Relaxed structures: Sr3TiAl2O9

One point defect at a time was put into Sr3TiAl2O9: O vacancy (next to 2 Al); Sr vacancy (site 2 of 2). The perfect cell has 45 atoms. Its lattice was held, and the atoms relaxed.

A neutral O vacancy (next to 2 Al) in Sr3TiAl2O9 (P-3m1), 45-atom cell, relaxed in r2SCAN:
{"group": "P-1", "cell": {"a": 8.576, "b": 8.576, "c": 8.576, "alpha": 66.35, "beta": 66.35, "gamma": 66.35}, "sites": [["Al", "2i", 0.0593, 0.7466, 0.3761], ["Al", "2i", 0.2778, 0.6143, 0.9478], ["Al", "2i", 0.3864, 0.0557, 0.7207], ["O", "1e", 0.5, 0.5, 0], ["O", "1f", 0.5, 0, 0.5], ["O", "2i", 0.0556, 0.2478, 0.3909], ["O", "2i", 0.0583, 0.7177, 0.8911], ["O", "2i", 0.1082, 0.9532, 0.2851], ["O", "2i", 0.1591, 0.6614, 0.1794], ["O", "2i", 0.163, 0.1814, 0.6596], ["O", "2i", 0.2263, 0.395, 0.0486], ["O", "2i", 0.264, 0.6017, 0.4479], ["O", "2i", 0.2783, 0.1118, 0.9413], ["O", "2i", 0.3266, 0.8366, 0.8358], ["O", "2i", 0.3879, 0.5588, 0.7231], ["O", "2i", 0.3929, 0.0601, 0.2211], ["O", "2i", 0.4519, 0.2718, 0.6148], ["Sr", "1a", 0, 0, 0], ["Sr", "2i", 0.1151, 0.4412, 0.7821], ["Sr", "2i", 0.2258, 0.8891, 0.5571], ["Sr", "2i", 0.3446, 0.3297, 0.3282], ["Sr", "2i", 0.4428, 0.779, 0.11], ["Ti", "1h", 0.5, 0.5, 0.5], ["Ti", "2i", 0.1699, 0.1743, 0.1637]]}

A neutral O vacancy (next to 2 Al) in Sr3TiAl2O9 (P-3m1), 45-atom cell, relaxed in PBEsol:
{"group": "P-1", "cell": {"a": 8.551, "b": 8.551, "c": 8.551, "alpha": 66.35, "beta": 66.35, "gamma": 66.35}, "sites": [["Al", "2i", 0.0561, 0.7207, 0.3861], ["Al", "2i", 0.2549, 0.623, 0.9409], ["Al", "2i", 0.3854, 0.052, 0.7223], ["O", "1f", 0.5, 0, 0.5], ["O", "1g", 0, 0.5, 0.5], ["O", "2i", 0.0469, 0.7138, 0.892], ["O", "2i", 0.0603, 0.2209, 0.393], ["O", "2i", 0.1116, 0.9419, 0.2781], ["O", "2i", 0.1628, 0.1642, 0.6739], ["O", "2i", 0.1826, 0.6589, 0.1635], ["O", "2i", 0.249, 0.3893, 0.0563], ["O", "2i", 0.2716, 0.6154, 0.4528], ["O", "2i", 0.2819, 0.1091, 0.942], ["O", "2i", 0.3393, 0.8208, 0.8407], ["O", "2i", 0.3948, 0.0479, 0.2264], ["O", "2i", 0.3998, 0.5512, 0.7357], ["O", "2i", 0.4407, 0.277, 0.6121], ["Sr", "1a", 0, 0, 0], ["Sr", "2i", 0.1108, 0.4429, 0.7741], ["Sr", "2i", 0.2209, 0.8901, 0.5572], ["Sr", "2i", 0.3295, 0.3278, 0.3452], ["Sr", "2i", 0.441, 0.7826, 0.1155], ["Ti", "1h", 0.5, 0.5, 0.5], ["Ti", "2i", 0.1744, 0.1643, 0.1695]]}

A neutral Sr vacancy (site 2 of 2) in Sr3TiAl2O9 (P-3m1), 45-atom cell, relaxed in r2SCAN:
{"group": "R3", "cell": {"a": 9.386, "c": 19.941}, "sites": [["Al", "3a", 0, 0, 0.0543], ["Al", "3a", 0, 0, 0.3882], ["Al", "3a", 0, 0, 0.7186], ["Al", "9b", 0.0022, 0.3352, 0.2789], ["O", "9b", 0.0001, 0.8365, 0.7765], ["O", "9b", 0.0003, 0.4984, 0.5567], ["O", "9b", 0.0009, 0.8332, 0.4407], ["O", "9b", 0.0012, 0.1671, 0.0001], ["O", "9b", 0.0062, 0.5003, 0.8898], ["O", "9b", 0.163, 0.4959, 0.3354], ["O", "9b", 0.1647, 0.1637, 0.1099], ["O", "9b", 0.1666, 0.3398, 0.5567], ["O", "9b", 0.1668, 0.0008, 0.333], ["Sr", "3a", 0, 0, 0.2226], ["Sr", "3a", 0, 0, 0.8886], ["Sr", "9b", 0.0009, 0.6722, 0.6656], ["Sr", "9b", 0.0021, 0.3341, 0.1123], ["Ti", "9b", 0.0005, 0.6768, 0.5016]]}

A neutral Sr vacancy (site 2 of 2) in Sr3TiAl2O9 (P-3m1), 45-atom cell, relaxed in PBEsol:
{"group": "R3", "cell": {"a": 9.359, "c": 19.884}, "sites": [["Al", "3a", 0, 0, 0.0548], ["Al", "3a", 0, 0, 0.3854], ["Al", "3a", 0, 0, 0.721], ["Al", "9b", 0.002, 0.3351, 0.9456], ["O", "9b", 0.0002, 0.4984, 0.2232], ["O", "9b", 0.0006, 0.8366, 0.4434], ["O", "9b", 0.0007, 0.8327, 0.1073], ["O", "9b", 0.0015, 0.1672, 0.6667], ["O", "9b", 0.0066, 0.5007, 0.5564], ["O", "9b", 0.1627, 0.4956, 0.0024], ["O", "9b", 0.1651, 0.1637, 0.7767], ["O", "9b", 0.1668, 0.001, 0.9996], ["O", "9b", 0.167, 0.3402, 0.2232], ["Sr", "3a", 0, 0, 0.5553], ["Sr", "3a", 0, 0, 0.8892], ["Sr", "9b", 0.0009, 0.6723, 0.3322], ["Sr", "9b", 0.0023, 0.3344, 0.779], ["Ti", "9b", 0.0005, 0.6758, 0.1681]]}
